Computed properties of LaY5Sb6 (C2/m)

The starting structure is a calculated one from the Alexandria database (agm003675746).

r2SCAN: meta-GGA DFT (our DFT code), gave the structure
PBEsol: plane-wave DFT (our DFT code), relaxed for itself
PET-MAD-S 1.6: machine-learned potential, relaxed for itself
optPBE-vdW: plane-wave DFT (VASP), at the r2SCAN geometry

Computing times, on virtual CPUs of a shared AMD EPYC server
Method | k-points | One run
r2SCAN (our DFT code) | 6×6×5 | 94 s on 2 CPUs
r2SCAN (VASP) | 6×6×5 | not given
PBEsol (our DFT code) | 6×6×5 | 95 s on 1 CPU
optPBE-vdW (VASP) | 6×6×5 | not given
r2SCAN+rVV10 (our DFT code) | 6×6×5 | 1.8 min on 2 CPUs
HSE06 (our DFT code) | 6×6×5 | 50 s on 16 CPUs
PET-MAD-S 1.6 | n/a | under 1 s on 1 CPU
One run is the wall time to compute the 12-atom cell from scratch, at fixed geometry with those k-points, plus any analysis of its bands, orbitals and charges, which differs between methods.

optPBE-vdW is a nonlocal van der Waals functional whose exchange was fitted to molecular dimers. The density of states is a broadened average over interpolated bands, and can be 20% or more from the value at the Fermi level itself.

Property | r2SCAN | PBEsol | PET-MAD-S 1.6 | optPBE-vdW
Formation energy (eV/atom) | −1.427 | −1.208 | −1.417 | n/a
Volume per atom (Å³) | 30.83 | 29.42 | 30.72 | n/a
Bulk modulus (GPa) | n/a | 64 | 56 | n/a
Density of states within 0.4 eV of E_F (states/eV per atom) | 0.12 | 0.18 | n/a | 0.16
Shear modulus (GPa) | n/a | 36 | 32 | n/a
Debye temperature from elasticity (K) | n/a | 258 | 246 | n/a

It has no band gap in r2SCAN, and the states at the Fermi level are mainly Y d and Sb p. It has none in HSE06 either.

At 0 K, PBEsol finds no imaginary vibration at the zone centre.

The crystal is monoclinic (C2/m). Its primitive cell in POSCAR format:
LaY5Sb6
1.0
3.8401 -6.6517 0.0004
3.8401 6.6517 0.0004
-2.5652 0 7.2412
Y Sb La
5 6 1
Direct
0.5 0.5 0.5
0.6674 0.3326 0
0.3326 0.6674 0
0.8359 0.1641 0.5
0.1641 0.8359 0.5
0.2566 0.2566 0.747
0.7434 0.7434 0.253
0.9148 0.5741 0.7448
0.0852 0.4259 0.2552
0.4259 0.0852 0.2552
0.5741 0.9148 0.7448
0 0 0